Relaxed structures: B5N3As2

Biaxial strain was applied to B5N3As2 in the (001) plane. Positive strain is tensile. Indices refer to the conventional cell of the ordered crystal (Cm). The atoms and the rest of the lattice relaxed, so that the only stress is the imposed one.

B5N3As2 (Cm), relaxed in PBEsol (VASP):
{"group": "Cm", "cell": {"a": 9.504, "b": 2.887, "c": 7.162, "beta": 119.12}, "sites": [["As", "2a", 0.1038, 0.5, 0.6519], ["As", "2a", 0.293, 0.5, 0.4468], ["B", "2a", 0.0078, 0, 0.0052], ["B", "2a", 0.0571, 0.5, 0.3386], ["B", "2a", 0.2359, 0, 0.845], ["B", "2a", 0.3005, 0.5, 0.1649], ["B", "2a", 0.399, 0, 0.6569], ["N", "2a", 0.2049, 0, 0.0475], ["N", "2a", 0.4169, 0, 0.8836], ["N", "2a", 0.4811, 0.5, 0.2097]]}

B5N3As2 (Cm), -2% biaxial strain in the (001) plane, relaxed in r2SCAN (VASP):
{"group": "Cm", "cell": {"a": 9.363, "b": 2.849, "c": 7.169, "beta": 118.4}, "sites": [["As", "2a", 0.1042, 0.5, 0.6524], ["As", "2a", 0.2937, 0.5, 0.447], ["B", "2a", 0.0081, 0, 0.0048], ["B", "2a", 0.0584, 0.5, 0.3403], ["B", "2a", 0.2346, 0, 0.844], ["B", "2a", 0.3002, 0.5, 0.1657], ["B", "2a", 0.3985, 0, 0.6556], ["N", "2a", 0.2041, 0, 0.0474], ["N", "2a", 0.4167, 0, 0.8826], ["N", "2a", 0.4816, 0.5, 0.21]]}

B5N3As2 (Cm), -2% biaxial strain in the (001) plane, relaxed in PBEsol (VASP):
{"group": "Cm", "cell": {"a": 9.314, "b": 2.829, "c": 7.197, "beta": 118.1}, "sites": [["As", "2a", 0.1037, 0.5, 0.6502], ["As", "2a", 0.2939, 0.5, 0.4458], ["B", "2a", 0.0091, 0, 0.0054], ["B", "2a", 0.056, 0.5, 0.3371], ["B", "2a", 0.2366, 0, 0.8483], ["B", "2a", 0.2992, 0.5, 0.1627], ["B", "2a", 0.3986, 0, 0.6596], ["N", "2a", 0.2036, 0, 0.0472], ["N", "2a", 0.4177, 0, 0.8848], ["N", "2a", 0.4815, 0.5, 0.2089]]}

B5N3As2 (Cm), -1% biaxial strain in the (001) plane, relaxed in r2SCAN (VASP):
{"group": "Cm", "cell": {"a": 9.458, "b": 2.878, "c": 7.165, "beta": 118.84}, "sites": [["As", "2a", 0.1041, 0.5, 0.653], ["As", "2a", 0.2934, 0.5, 0.4472], ["B", "2a", 0.0074, 0, 0.0049], ["B", "2a", 0.0589, 0.5, 0.3409], ["B", "2a", 0.2344, 0, 0.8432], ["B", "2a", 0.3007, 0.5, 0.1664], ["B", "2a", 0.3988, 0, 0.6548], ["N", "2a", 0.2047, 0, 0.0475], ["N", "2a", 0.4162, 0, 0.8821], ["N", "2a", 0.4814, 0.5, 0.2101]]}

B5N3As2 (Cm), -1% biaxial strain in the (001) plane, relaxed in PBEsol (VASP):
{"group": "Cm", "cell": {"a": 9.409, "b": 2.858, "c": 7.174, "beta": 118.62}, "sites": [["As", "2a", 0.1037, 0.5, 0.6511], ["As", "2a", 0.2933, 0.5, 0.4464], ["B", "2a", 0.0085, 0, 0.0052], ["B", "2a", 0.0566, 0.5, 0.3379], ["B", "2a", 0.2362, 0, 0.8464], ["B", "2a", 0.2999, 0.5, 0.164], ["B", "2a", 0.3988, 0, 0.6581], ["N", "2a", 0.2042, 0, 0.0473], ["N", "2a", 0.4173, 0, 0.8842], ["N", "2a", 0.4813, 0.5, 0.2094]]}

B5N3As2 (Cm), +1% biaxial strain in the (001) plane, relaxed in r2SCAN (VASP):
{"group": "Cm", "cell": {"a": 9.649, "b": 2.936, "c": 7.166, "beta": 119.63}, "sites": [["As", "2a", 0.1037, 0.5, 0.6537], ["As", "2a", 0.2929, 0.5, 0.4471], ["B", "2a", 0.005, 0, 0.0052], ["B", "2a", 0.0601, 0.5, 0.342], ["B", "2a", 0.2338, 0, 0.8421], ["B", "2a", 0.3021, 0.5, 0.1675], ["B", "2a", 0.3991, 0, 0.6534], ["N", "2a", 0.2067, 0, 0.0477], ["N", "2a", 0.4153, 0, 0.881], ["N", "2a", 0.4813, 0.5, 0.2103]]}

B5N3As2 (Cm), +1% biaxial strain in the (001) plane, relaxed in PBEsol (VASP):
{"group": "Cm", "cell": {"a": 9.599, "b": 2.916, "c": 7.16, "beta": 119.55}, "sites": [["As", "2a", 0.2073, 0, 0.5531], ["As", "2a", 0.3963, 0, 0.3476], ["B", "2a", 0.1008, 0.5, 0.344], ["B", "2a", 0.1989, 0, 0.8345], ["B", "2a", 0.2643, 0.5, 0.1557], ["B", "2a", 0.4423, 0, 0.6609], ["B", "2a", 0.4933, 0.5, 0.9947], ["N", "2a", 0.019, 0, 0.7902], ["N", "2a", 0.0835, 0.5, 0.117], ["N", "2a", 0.2942, 0.5, 0.9524]]}

B5N3As2 (Cm), +2% biaxial strain in the (001) plane, relaxed in r2SCAN (VASP):
{"group": "Cm", "cell": {"a": 9.745, "b": 2.965, "c": 7.166, "beta": 120.0}, "sites": [["As", "2a", 0.1034, 0.5, 0.654], ["As", "2a", 0.2927, 0.5, 0.4471], ["B", "2a", 0.0031, 0, 0.0052], ["B", "2a", 0.0608, 0.5, 0.3426], ["B", "2a", 0.2334, 0, 0.8415], ["B", "2a", 0.303, 0.5, 0.1681], ["B", "2a", 0.3991, 0, 0.6527], ["N", "2a", 0.2085, 0, 0.048], ["N", "2a", 0.4146, 0, 0.8804], ["N", "2a", 0.4813, 0.5, 0.2105]]}

B5N3As2 (Cm), +2% biaxial strain in the (001) plane, relaxed in PBEsol (VASP):
{"group": "Cm", "cell": {"a": 9.694, "b": 2.945, "c": 7.159, "beta": 119.95}, "sites": [["As", "2a", 0.1035, 0.5, 0.6529], ["As", "2a", 0.2925, 0.5, 0.4469], ["B", "2a", 0.0053, 0, 0.0053], ["B", "2a", 0.0583, 0.5, 0.3396], ["B", "2a", 0.2354, 0, 0.8436], ["B", "2a", 0.3019, 0.5, 0.1661], ["B", "2a", 0.3993, 0, 0.6553], ["N", "2a", 0.2071, 0, 0.0478], ["N", "2a", 0.4159, 0, 0.8825], ["N", "2a", 0.4808, 0.5, 0.2099]]}

B5N3As2 (Cm), +2% biaxial strain in the (001) plane, other dimensions held, relaxed in r2SCAN (VASP):
{"group": "Cm", "cell": {"a": 9.745, "b": 2.965, "c": 7.2, "beta": 119.73}, "sites": [["As", "2a", 0.1035, 0.5, 0.6542], ["As", "2a", 0.2929, 0.5, 0.4472], ["B", "2a", 0.0031, 0, 0.0051], ["B", "2a", 0.061, 0.5, 0.3429], ["B", "2a", 0.2332, 0, 0.8416], ["B", "2a", 0.3031, 0.5, 0.168], ["B", "2a", 0.399, 0, 0.6527], ["N", "2a", 0.2084, 0, 0.0478], ["N", "2a", 0.4144, 0, 0.8801], ["N", "2a", 0.4814, 0.5, 0.2104]]}

B5N3As2 (Cm), +2% biaxial strain in the (001) plane, other dimensions held, relaxed in PBEsol (VASP):
{"group": "Cm", "cell": {"a": 9.694, "b": 2.945, "c": 7.196, "beta": 119.61}, "sites": [["As", "2a", 0.1036, 0.5, 0.6531], ["As", "2a", 0.2928, 0.5, 0.4471], ["B", "2a", 0.0052, 0, 0.0052], ["B", "2a", 0.0586, 0.5, 0.3399], ["B", "2a", 0.2351, 0, 0.8437], ["B", "2a", 0.3019, 0.5, 0.1661], ["B", "2a", 0.3991, 0, 0.6553], ["N", "2a", 0.2071, 0, 0.0477], ["N", "2a", 0.4156, 0, 0.882], ["N", "2a", 0.481, 0.5, 0.2098]]}
